CuNdO2 (I41/amd)

CuNdO2 was derived from NaNdO2 (I41/amd) by replacing Na by Cu.

The geometry is from PBE (our DFT code, 420 eV cutoff) under symmetry constraints. Single-point runs followed with PBE+D3(BJ)+U (VASP; U = 6 eV on Nd f). Values from the machine-learned potential MACE-MPA-0 follow a separate relaxation.

Computing times, on virtual CPUs of a shared Intel Xeon (Granite Rapids) server
Method | k-points | One run
PBE (our DFT code) | 9×9×9 | 81 s on 6 CPUs
PBE+D3(BJ)+U (VASP) | 9×9×9 | not given
HSE06 (our DFT code) | 5×5×5 | 2.8 min on 4 CPUs
MACE-MPA-0 | n/a | under 1 s on 1 CPU
One run is the wall time to compute the 8-atom cell from scratch, at fixed geometry with those k-points, plus any analysis of its bands, orbitals and charges, which differs between methods.

A machine-learned potential finds that this structure, once disturbed, distorts and gains at least 232 meV per atom. The density of states is a broadened average over interpolated bands, and can be 20% or more from the value at the Fermi level itself. PBE often misses the gap of magnetic compounds like this one. PBE: Without U the 4f levels lie too near the Fermi level. PBE+D3(BJ)+U: An open 4f shell can settle in one of several states. Bulk CuNdO2 was computed with parallel spins. At its relaxed geometry under PBE, the lower of two antiparallel starts ends within 15 meV per magnetic atom, so the true order is left open.

The crystal is tetragonal (I41/amd). Its primitive cell in fractional coordinates:
a, b, c = 6.771, 6.771, 6.771 Å; α, β, γ = 141.59°, 141.59°, 55.45°
O 0.7945 0.7945 0
O 0.5445 0.0445 0.5
O 0.2055 0.2055 0
O 0.9555 0.4555 0.5
Cu 0.25 0.75 0.5
Cu 0.5 0.5 0
Nd 0 0 0
Nd 0.75 0.25 0.5

At 0 K, MACE-MPA-0 finds it unstable, with imaginary vibration at the zone centre (down to 115i cm⁻¹).

Property | PBE | PBE+D3(BJ)+U | MACE-MPA-0
Formation energy (eV/atom) | −2.035 | n/a | −2.140
Spin moment per atom (μB) | 0.73 | 0.74 | n/a
Volume per atom (Å³) | 14.86 | n/a | 15.38
Density of states at E_F (states/eV per atom) | 0.36 | 2.64 | n/a

It has no band gap in PBE, and the states at the Fermi level are mainly Nd f. In VASP, PBE gives a density of states at E_F of 0.51 states/eV per atom.

A sample of this composition has been made, with a cell that fits R-3m (Miyasaka et al., 2009).